Relaxed structures: Y2Ga

In Y2Ga, every Y atom was replaced by Sc or Lu. Each began in the structure of Y2Ga, and the atoms and the lattice relaxed within its symmetry.

Y2Ga (I4/mmm), relaxed in PBEsol (our DFT code):
{"group": "I4/mmm", "cell": {"a": 3.43, "c": 12.955}, "sites": [["Ga", "2a", 0, 0, 0], ["Y", "4e", 0, 0, 0.3556]]}

Y2Ga (I4/mmm), relaxed in LDA (Quantum ESPRESSO):
{"group": "I4/mmm", "cell": {"a": 3.384, "c": 12.813}, "sites": [["Ga", "2a", 0, 0, 0], ["Y", "4e", 0, 0, 0.3554]]}

Y2Ga (I4/mmm), relaxed in optPBE-vdW (VASP):
{"group": "I4/mmm", "cell": {"a": 3.486, "c": 13.099}, "sites": [["Ga", "2a", 0, 0, 0], ["Y", "4e", 0, 0, 0.355]]}

Y2Ga (I4/mmm), relaxed in SCAN (GPAW):
{"group": "I4/mmm", "cell": {"a": 3.463, "c": 13.165}, "sites": [["Ga", "2a", 0, 0, 0], ["Y", "4e", 0, 0, 0.3573]]}

Y2Ga (I4/mmm), relaxed in HSE06 (our DFT code):
{"group": "I4/mmm", "cell": {"a": 3.477, "c": 13.249}, "sites": [["Ga", "2a", 0, 0, 0], ["Y", "4e", 0, 0, 0.3576]]}

Y2Ga (I4/mmm), relaxed in AM05 (SIESTA):
{"group": "I4/mmm", "cell": {"a": 3.441, "c": 12.944}, "sites": [["Ga", "2a", 0, 0, 0], ["Y", "4e", 0, 0, 0.3553]]}

Sc2Ga (I4/mmm), relaxed in PBEsol (our DFT code):
{"group": "I4/mmm", "cell": {"a": 3.142, "c": 12.237}, "sites": [["Ga", "2a", 0, 0, 0], ["Sc", "4e", 0, 0, 0.3492]]}

Sc2Ga (I4/mmm), relaxed in LDA (Quantum ESPRESSO):
{"group": "I4/mmm", "cell": {"a": 3.094, "c": 12.1}, "sites": [["Ga", "2a", 0, 0, 0], ["Sc", "4e", 0, 0, 0.3489]]}

Sc2Ga (I4/mmm), relaxed in optPBE-vdW (VASP):
{"group": "I4/mmm", "cell": {"a": 3.189, "c": 12.369}, "sites": [["Ga", "2a", 0, 0, 0], ["Sc", "4e", 0, 0, 0.3484]]}

Sc2Ga (I4/mmm), relaxed in SCAN (GPAW):
{"group": "I4/mmm", "cell": {"a": 3.179, "c": 12.337}, "sites": [["Ga", "2a", 0, 0, 0], ["Sc", "4e", 0, 0, 0.3505]]}

Sc2Ga (I4/mmm), relaxed in HSE06 (our DFT code):
{"group": "I4/mmm", "cell": {"a": 3.158, "c": 12.601}, "sites": [["Ga", "2a", 0, 0, 0], ["Sc", "4e", 0, 0, 0.3495]]}

Sc2Ga (I4/mmm), relaxed in AM05 (SIESTA):
{"group": "I4/mmm", "cell": {"a": 3.158, "c": 12.166}, "sites": [["Ga", "2a", 0, 0, 0], ["Sc", "4e", 0, 0, 0.3489]]}

Lu2Ga (I4/mmm), relaxed in PBEsol (our DFT code):
{"group": "I4/mmm", "cell": {"a": 3.312, "c": 12.556}, "sites": [["Ga", "2a", 0, 0, 0], ["Lu", "4e", 0, 0, 0.351]]}

Lu2Ga (I4/mmm), relaxed in optPBE-vdW (VASP):
{"group": "I4/mmm", "cell": {"a": 3.371, "c": 12.747}, "sites": [["Ga", "2a", 0, 0, 0], ["Lu", "4e", 0, 0, 0.3506]]}

Lu2Ga (I4/mmm), relaxed in SCAN (GPAW):
{"group": "I4/mmm", "cell": {"a": 3.314, "c": 12.636}, "sites": [["Ga", "2a", 0, 0, 0], ["Lu", "4e", 0, 0, 0.3517]]}

Lu2Ga (I4/mmm), relaxed in HSE06 (our DFT code):
{"group": "I4/mmm", "cell": {"a": 3.377, "c": 12.943}, "sites": [["Ga", "2a", 0, 0, 0], ["Lu", "4e", 0, 0, 0.3528]]}

Lu2Ga (I4/mmm), relaxed in AM05 (SIESTA):
{"group": "I4/mmm", "cell": {"a": 3.313, "c": 12.547}, "sites": [["Ga", "2a", 0, 0, 0], ["Lu", "4e", 0, 0, 0.3506]]}

Lu2Ga (I4/mmm), held on the lattice of Y2Ga, relaxed in r2SCAN (our DFT code):
{"group": "I4/mmm", "cell": {"a": 3.462, "c": 13.286}, "sites": [["Ga", "2a", 0, 0, 0], ["Lu", "4e", 0, 0, 0.3547]]}

Lu2Ga (I4/mmm), held on the lattice of Y2Ga, relaxed in PBEsol (our DFT code):
{"group": "I4/mmm", "cell": {"a": 3.43, "c": 12.955}, "sites": [["Ga", "2a", 0, 0, 0], ["Lu", "4e", 0, 0, 0.3527]]}

Lu2Ga (I4/mmm), held on the lattice of Y2Ga, relaxed in optPBE-vdW (VASP):
{"group": "I4/mmm", "cell": {"a": 3.486, "c": 13.104}, "sites": [["Ga", "2a", 0, 0, 0], ["Lu", "4e", 0, 0, 0.3517]]}

Lu2Ga (I4/mmm), held on the lattice of Y2Ga, relaxed in SCAN (GPAW):
{"group": "I4/mmm", "cell": {"a": 3.463, "c": 13.165}, "sites": [["Ga", "2a", 0, 0, 0], ["Lu", "4e", 0, 0, 0.354]]}

Lu2Ga (I4/mmm), held on the lattice of Y2Ga, relaxed in HSE06 (our DFT code):
{"group": "I4/mmm", "cell": {"a": 3.477, "c": 13.253}, "sites": [["Ga", "2a", 0, 0, 0], ["Lu", "4e", 0, 0, 0.3541]]}

Lu2Ga (I4/mmm), held on the lattice of Y2Ga, relaxed in AM05 (SIESTA):
{"group": "I4/mmm", "cell": {"a": 3.44, "c": 12.948}, "sites": [["Ga", "2a", 0, 0, 0], ["Lu", "4e", 0, 0, 0.3522]]}
